Relaxed structures: Cu2TeSe

In Cu2TeSe, every Cu atom was replaced by Zn or Pd. Each began in the structure of Cu2TeSe, and the atoms and the lattice relaxed within its symmetry.

Pd2TeSe (P-6m2), held on the lattice of Cu2TeSe, relaxed in PBEsol (GPAW):
{"group": "P-6m2", "cell": {"a": 4.122, "c": 17.866}, "sites": [["Pd", "1d", "1/3", "2/3", 0.5], ["Pd", "1e", "2/3", "1/3", 0], ["Pd", "2h", "1/3", "2/3", 0.1439], ["Pd", "2i", "2/3", "1/3", 0.3614], ["Se", "1f", "2/3", "1/3", 0.5], ["Se", "2g", 0, 0, 0.3378], ["Te", "1c", "1/3", "2/3", 0], ["Te", "2g", 0, 0, 0.1945]]}
